Relaxed structures: ZnSb2O6

Films of ZnSb2O6 with (100) faces were cut to different thicknesses. Each has the bulk's composition, and bare surfaces. The in-plane lattice was held at the bulk's, and all atoms relaxed.

ZnSb2O6 (P42/mnm), relaxed in PBEsol (Quantum ESPRESSO):
{"group": "P4_2/mnm", "cell": {"a": 4.697, "c": 9.35}, "sites": [["O", "4f", 0.1901, 0.8099, 0.5], ["O", "8j", 0.1979, 0.8021, 0.1718], ["Sb", "4e", 0, 0, 0.3323], ["Zn", "2a", 0, 0, 0]]}

The (100) surface of ZnSb2O6 (P42/mnm), 4.7 Å film, relaxed in PBEsol (Quantum ESPRESSO):
18
Lattice="4.6972 0 0 0 9.3499 0 0 0 17.2083" pbc="T T F"
O 3.873 1.775 6.352
O 3.873 7.574 6.352
O 3.82 4.675 6.578
Zn 4.022 0 6.97
Sb 4.562 3.095 7.542
Sb 4.562 6.255 7.542
O 1.241 1.731 7.996
O 1.241 7.618 7.996
O 0.988 4.675 8.288
O 3.337 0 8.921
O 3.59 2.943 9.212
O 3.59 6.406 9.212
Sb 2.214 1.58 9.666
Sb 2.214 7.77 9.666
Zn 1.674 4.675 10.238
O 1.471 0 10.631
O 1.525 2.899 10.856
O 1.525 6.45 10.856

The (100) surface of ZnSb2O6 (P42/mnm), 7.0 Å film, relaxed in PBEsol (Quantum ESPRESSO):
27
Lattice="4.6972 0 0 0 9.3499 0 0 0 19.5558" pbc="T T F"
O 4.07 1.712 6.32
O 4.07 7.638 6.32
O 3.892 4.675 6.495
Zn 4.423 0 7.148
Sb 4.651 3.101 7.469
Sb 4.651 6.249 7.469
O 1.097 4.675 8.134
O 1.136 1.648 8.214
O 1.136 7.702 8.214
O 3.322 0 8.917
O 3.398 3.09 8.974
O 3.398 6.26 8.974
Sb 2.349 1.556 9.778
Zn 2.349 4.675 9.778
Sb 2.349 7.794 9.778
O 1.375 0 10.638
O 1.299 3.09 10.582
O 1.299 6.26 10.582
O 3.562 1.648 11.342
O 3.562 7.702 11.342
O 3.6 4.675 11.422
Sb 0.046 3.101 12.087
Sb 0.046 6.249 12.087
Zn 0.274 0 12.408
O 0.805 4.675 13.061
O 0.627 1.712 13.235
O 0.627 7.638 13.235

The (100) surface of ZnSb2O6 (P42/mnm), 9.4 Å film, relaxed in PBEsol (Quantum ESPRESSO):
36
Lattice="4.6972 0 0 0 9.3499 0 0 0 21.9032" pbc="T T F"
O 4.012 1.721 6.307
O 4.012 7.629 6.307
O 3.85 4.675 6.475
Zn 4.336 0 7.115
Sb 4.592 3.105 7.464
Sb 4.592 6.245 7.464
O 1.067 1.659 8.214
O 1.022 4.675 8.158
O 1.067 7.691 8.214
O 3.268 0 8.885
O 3.324 3.099 8.956
O 3.324 6.251 8.956
Sb 2.302 1.566 9.756
Zn 2.258 4.675 9.826
Sb 2.302 7.784 9.756
O 1.374 0 10.604
O 1.311 3.068 10.661
O 1.311 6.282 10.661
O 3.66 1.607 11.243
O 3.66 7.743 11.243
O 3.723 4.675 11.299
Zn 4.607 0 12.077
Sb 4.65 3.109 12.147
Sb 4.65 6.241 12.147
O 0.975 1.576 12.947
O 0.975 7.774 12.947
O 0.92 4.675 13.018
O 3.371 0 13.745
O 3.416 3.016 13.689
O 3.416 6.334 13.689
Sb 2.243 1.57 14.439
Sb 2.243 7.78 14.439
Zn 1.987 4.675 14.789
O 1.501 0 15.428
O 1.663 2.954 15.596
O 1.663 6.396 15.596
